Relaxed structures: W2Mo3N5

A uniaxial stress strained W2Mo3N5 along [0001]. Positive strain is tensile. The atoms and the rest of the lattice relaxed, so that the only stress is the imposed one.

W2Mo3N5 (P-6m2), +0.8% uniaxial strain along [0001], relaxed in PBE (VASP):
{"group": "P-6m2", "cell": {"a": 2.865, "c": 14.515}, "sites": [["Mo", "1a", 0, 0, 0], ["Mo", "2g", 0, 0, 0.1981], ["N", "1f", "2/3", "1/3", 0.5], ["N", "2i", "2/3", "1/3", 0.0992], ["N", "2i", "2/3", "1/3", 0.3031], ["W", "2g", 0, 0, 0.399]]}

W2Mo3N5 (P-6m2), +1.6% uniaxial strain along [0001], relaxed in PBE (VASP):
{"group": "P-6m2", "cell": {"a": 2.859, "c": 14.63}, "sites": [["Mo", "1a", 0, 0, 0], ["Mo", "2g", 0, 0, 0.198], ["N", "1f", "2/3", "1/3", 0.5], ["N", "2i", "2/3", "1/3", 0.0991], ["N", "2i", "2/3", "1/3", 0.3035], ["W", "2g", 0, 0, 0.3991]]}

W2Mo3N5 (P-6m2), +2.4% uniaxial strain along [0001], relaxed in PBE (VASP):
{"group": "P-6m2", "cell": {"a": 2.854, "c": 14.745}, "sites": [["Mo", "1a", 0, 0, 0], ["Mo", "2g", 0, 0, 0.1979], ["N", "1f", "2/3", "1/3", 0.5], ["N", "2i", "2/3", "1/3", 0.0988], ["N", "2i", "2/3", "1/3", 0.3042], ["W", "2g", 0, 0, 0.3993]]}

W2Mo3N5 (P-6m2), +2.4% uniaxial strain along [0001], other dimensions held, relaxed in PBE (VASP):
{"group": "P-6m2", "cell": {"a": 2.872, "c": 14.745}, "sites": [["Mo", "1a", 0, 0, 0], ["Mo", "2g", 0, 0, 0.1978], ["N", "1f", "2/3", "1/3", 0.5], ["N", "2i", "2/3", "1/3", 0.099], ["N", "2i", "2/3", "1/3", 0.3046], ["W", "2g", 0, 0, 0.3993]]}
